Relaxed structures: BaCaPb

Films of BaCaPb with (101) faces were cut to different thicknesses. Each has the bulk's composition, and bare surfaces. Indices refer to the conventional cell of the ordered crystal (P4/nmm). The in-plane lattice was held at the bulk's, and all atoms relaxed.

BaCaPb (P4/nmm), relaxed in r2SCAN+rVV10 (our DFT code):
{"group": "P4/nmm", "origin": 2, "cell": {"a": 5.278, "c": 8.404}, "sites": [["Ba", "2c", 0.25, 0.25, 0.6444], ["Ca", "2a", 0.25, 0.75, 0], ["Pb", "2c", 0.25, 0.25, 0.2258]]}

BaCaPb (P4/nmm), relaxed in rev-vdW-DF2 (CP2K):
{"group": "P4/nmm", "origin": 2, "cell": {"a": 5.355, "c": 8.547}, "sites": [["Ba", "2c", 0.25, 0.25, 0.6463], ["Ca", "2a", 0.25, 0.75, 0], ["Pb", "2c", 0.25, 0.25, 0.2265]]}

The (101) surface of BaCaPb (P4/nmm), 4.4 Å film, relaxed in r2SCAN (our DFT code):
6
Lattice="9.9837 0 0 0 5.3139 0 0 0 17.2482" pbc="T T F"
Ba 3.329 2.657 7.059
Ca 7.279 2.657 7.578
Pb 5.486 0 8.084
Pb 0.299 2.657 9.164
Ca 8.489 0 9.67
Ba 2.455 0 10.19

The (101) surface of BaCaPb (P4/nmm), 4.4 Å film, relaxed in PBEsol (our DFT code):
6
Lattice="9.8833 0 0 0 5.2335 0 0 0 17.2482" pbc="T T F"
Ba 3.308 2.617 7.084
Ca 7.229 2.617 7.553
Pb 5.424 0 8.124
Pb 0.302 2.617 9.124
Ca 8.381 0 9.695
Ba 2.418 0 10.164

The (101) surface of BaCaPb (P4/nmm), 4.4 Å film, relaxed in r2SCAN+rVV10 (our DFT code):
6
Lattice="9.9244 0 0 0 5.2785 0 0 0 17.2482" pbc="T T F"
Ba 3.295 2.639 7.055
Ca 7.253 2.639 7.558
Pb 5.451 0 8.087
Pb 0.299 2.639 9.162
Ca 8.422 0 9.69
Ba 2.455 0 10.193

The (101) surface of BaCaPb (P4/nmm), 4.4 Å film, relaxed in rev-vdW-DF2 (CP2K):
6
Lattice="10.0858 0 0 0 5.3554 0 0 0 17.2482" pbc="T T F"
Ba 3.357 2.678 6.994
Ca 7.38 2.678 7.52
Pb 5.54 0 8.102
Pb 0.303 2.678 9.147
Ca 8.549 0 9.728
Ba 2.487 0 10.254

The (101) surface of BaCaPb (P4/nmm), 8.9 Å film, relaxed in r2SCAN (our DFT code):
12
Lattice="9.9837 0 0 0 5.3139 0 0 0 21.6878" pbc="T T F"
Pb 6.583 0 6.707
Ca 8.2 2.657 7.135
Ba 4.489 2.657 7.885
Ba 0.85 0 9.298
Ca 7.103 0 9.771
Pb 8.945 2.657 10.666
Pb 4.024 0 11.022
Ca 5.866 2.657 11.917
Ba 2.135 2.657 12.39
Ba 8.479 0 13.803
Ca 4.768 0 14.553
Pb 6.386 2.657 14.981

The (101) surface of BaCaPb (P4/nmm), 8.9 Å film, relaxed in PBEsol (our DFT code):
12
Lattice="9.8833 0 0 0 5.2335 0 0 0 21.6878" pbc="T T F"
Pb 6.451 0 6.741
Ca 8.107 2.617 7.21
Ba 4.416 2.617 7.991
Ba 0.864 0 9.292
Ca 7.038 0 9.778
Pb 8.871 2.617 10.674
Pb 3.967 0 11.014
Ca 5.8 2.617 11.91
Ba 2.09 2.617 12.396
Ba 8.422 0 13.697
Ca 4.732 0 14.478
Pb 6.387 2.617 14.946

The (101) surface of BaCaPb (P4/nmm), 8.9 Å film, relaxed in r2SCAN+rVV10 (our DFT code):
12
Lattice="9.9244 0 0 0 5.2785 0 0 0 21.6878" pbc="T T F"
Pb 6.52 0 6.73
Ca 8.155 2.639 7.137
Ba 4.441 2.639 7.911
Ba 0.856 0 9.291
Ca 7.067 0 9.779
Pb 8.893 2.639 10.668
Pb 3.998 0 11.02
Ca 5.825 2.639 11.909
Ba 2.111 2.639 12.397
Ba 8.451 0 13.776
Ca 4.737 0 14.551
Pb 6.372 2.639 14.958

The (101) surface of BaCaPb (P4/nmm), 8.9 Å film, relaxed in rev-vdW-DF2 (CP2K):
12
Lattice="10.0858 0 0 0 5.3554 0 0 0 21.6878" pbc="T T F"
Pb 6.62 0 6.605
Ca 8.287 2.678 7.158
Ba 4.51 2.678 7.944
Ba 0.877 0 9.212
Ca 7.166 0 9.732
Pb 9.043 2.678 10.67
Pb 4.058 0 11.017
Ca 5.936 2.678 11.956
Ba 2.139 2.678 12.476
Ba 8.591 0 13.744
Ca 4.814 0 14.53
Pb 6.482 2.678 15.083

The (101) surface of BaCaPb (P4/nmm), 13.3 Å film, relaxed in r2SCAN (our DFT code):
18
Lattice="9.9837 0 0 0 5.3139 0 0 0 26.1273" pbc="T T F"
Pb 6.648 0 6.545
Ca 8.252 2.657 7.028
Ba 4.557 2.657 7.812
Ba 0.884 0 9.344
Ca 7.066 0 9.632
Pb 8.847 2.657 10.603
Pb 4.053 0 10.964
Ca 5.735 2.657 11.873
Ba 1.855 2.657 12.659
Ba 8.314 0 13.468
Ca 4.434 0 14.255
Pb 6.116 2.657 15.163
Pb 1.323 0 15.524
Ca 3.103 2.657 16.495
Ba 9.285 2.657 16.784
Ba 5.612 0 18.316
Ca 1.917 0 19.1
Pb 3.521 2.657 19.583

The (101) surface of BaCaPb (P4/nmm), 13.3 Å film, relaxed in PBEsol (our DFT code):
18
Lattice="9.8833 0 0 0 5.2335 0 0 0 26.1273" pbc="T T F"
Pb 6.487 0 6.627
Ca 8.134 2.617 7.158
Ba 4.452 2.617 7.958
Ba 0.876 0 9.369
Ca 6.987 0 9.688
Pb 8.76 2.617 10.643
Pb 3.976 0 10.972
Ca 5.676 2.617 11.901
Ba 1.819 2.617 12.669
Ba 8.248 0 13.458
Ca 4.391 0 14.226
Pb 6.091 2.617 15.156
Pb 1.307 0 15.484
Ca 3.08 2.617 16.44
Ba 9.191 2.617 16.759
Ba 5.615 0 18.169
Ca 1.932 0 18.97
Pb 3.58 2.617 19.5

The (101) surface of BaCaPb (P4/nmm), 13.3 Å film, relaxed in r2SCAN+rVV10 (our DFT code):
18
Lattice="9.9244 0 0 0 5.2785 0 0 0 26.1273" pbc="T T F"
Pb 6.575 0 6.583
Ca 8.198 2.639 7.052
Ba 4.499 2.639 7.86
Ba 0.888 0 9.352
Ca 7.028 0 9.654
Pb 8.796 2.639 10.619
Pb 4.025 0 10.974
Ca 5.703 2.639 11.881
Ba 1.839 2.639 12.664
Ba 8.27 0 13.463
Ca 4.406 0 14.246
Pb 6.084 2.639 15.154
Pb 1.312 0 15.508
Ca 3.081 2.639 16.473
Ba 9.22 2.639 16.775
Ba 5.61 0 18.267
Ca 1.911 0 19.076
Pb 3.533 2.639 19.545

The (101) surface of BaCaPb (P4/nmm), 13.3 Å film, relaxed in rev-vdW-DF2 (CP2K):
18
Lattice="10.0858 0 0 0 5.3554 0 0 0 26.1273" pbc="T T F"
Pb 6.677 0 6.436
Ca 8.338 2.678 7.052
Ba 4.566 2.678 7.846
Ba 0.898 0 9.244
Ca 7.129 0 9.586
Pb 8.935 2.678 10.584
Pb 4.08 0 10.929
Ca 5.793 2.678 11.869
Ba 1.865 2.678 12.676
Ba 8.408 0 13.451
Ca 4.48 0 14.258
Pb 6.193 2.678 15.198
Pb 1.338 0 15.544
Ca 3.144 2.678 16.541
Ba 9.376 2.678 16.883
Ba 5.707 0 18.281
Ca 1.935 0 19.076
Pb 3.596 2.678 19.692

The (101) surface of BaCaPb (P4/nmm), 17.8 Å film, relaxed in r2SCAN (our DFT code):
24
Lattice="9.9837 0 0 0 5.3139 0 0 0 30.5669" pbc="T T F"
Pb 6.712 0 6.514
Ca 8.296 2.657 7.003
Ba 4.591 2.657 7.756
Ba 0.875 0 9.333
Ca 7.078 0 9.611
Pb 8.836 2.657 10.608
Pb 4.053 0 10.872
Ca 5.722 2.657 11.812
Ba 1.824 2.657 12.642
Ba 8.311 0 13.509
Ca 4.366 0 14.126
Pb 6.017 2.657 15.103
Pb 1.353 0 15.464
Ca 3.003 2.657 16.441
Ba 9.043 2.657 17.058
Ba 5.545 0 17.924
Ca 1.648 0 18.754
Pb 3.316 2.657 19.695
Pb 8.517 0 19.959
Ca 0.291 2.657 20.956
Ba 6.494 2.657 21.234
Ba 2.779 0 22.811
Ca 9.057 0 23.564
Pb 0.658 2.657 24.053

The (101) surface of BaCaPb (P4/nmm), 17.8 Å film, relaxed in PBEsol (our DFT code):
24
Lattice="9.8833 0 0 0 5.2335 0 0 0 30.5669" pbc="T T F"
Pb 6.554 0 6.627
Ca 8.185 2.617 7.171
Ba 4.485 2.617 7.924
Ba 0.871 0 9.39
Ca 7 0 9.697
Pb 8.749 2.617 10.675
Pb 3.982 0 10.916
Ca 5.659 2.617 11.873
Ba 1.789 2.617 12.677
Ba 8.225 0 13.529
Ca 4.32 0 14.145
Pb 5.981 2.617 15.127
Pb 1.315 0 15.44
Ca 2.976 2.617 16.422
Ba 8.954 2.617 17.038
Ba 5.507 0 17.89
Ca 1.636 0 18.694
Pb 3.314 2.617 19.651
Pb 8.43 0 19.892
Ca 0.296 2.617 20.87
Ba 6.425 2.617 21.177
Ba 2.811 0 22.643
Ca 8.993 0 23.396
Pb 0.741 2.617 23.94

The (101) surface of BaCaPb (P4/nmm), 17.8 Å film, relaxed in r2SCAN+rVV10 (our DFT code):
24
Lattice="9.9244 0 0 0 5.2785 0 0 0 30.5669" pbc="T T F"
Pb 6.653 0 6.566
Ca 8.256 2.639 7.044
Ba 4.543 2.639 7.814
Ba 0.885 0 9.356
Ca 7.047 0 9.649
Pb 8.791 2.639 10.64
Pb 4.032 0 10.897
Ca 5.694 2.639 11.836
Ba 1.814 2.639 12.659
Ba 8.267 0 13.519
Ca 4.342 0 14.133
Pb 5.986 2.639 15.109
Pb 1.34 0 15.458
Ca 2.984 2.639 16.433
Ba 8.983 2.639 17.048
Ba 5.512 0 17.908
Ca 1.632 0 18.731
Pb 3.294 2.639 19.67
Pb 8.459 0 19.927
Ca 0.279 2.639 20.918
Ba 6.44 2.639 21.211
Ba 2.783 0 22.753
Ca 8.994 0 23.523
Pb 0.673 2.639 24.001

The (101) surface of BaCaPb (P4/nmm), 17.8 Å film, relaxed in rev-vdW-DF2 (CP2K):
24
Lattice="10.0858 0 0 0 5.3554 0 0 0 30.5669" pbc="T T F"
Pb 6.75 0 6.401
Ca 8.393 2.678 7.016
Ba 4.595 2.678 7.761
Ba 0.891 0 9.21
Ca 7.139 0 9.556
Pb 8.917 2.678 10.565
Pb 4.079 0 10.82
Ca 5.774 2.678 11.794
Ba 1.832 2.678 12.623
Ba 8.387 0 13.475
Ca 4.41 0 14.119
Pb 6.092 2.678 15.114
Pb 1.353 0 15.453
Ca 3.035 2.678 16.448
Ba 9.144 2.678 17.092
Ba 5.613 0 17.943
Ca 1.671 0 18.773
Pb 3.366 2.678 19.747
Pb 8.614 0 20.002
Ca 0.306 2.678 21.011
Ba 6.554 2.678 21.357
Ba 2.85 0 22.806
Ca 9.137 0 23.551
Pb 0.695 2.678 24.166
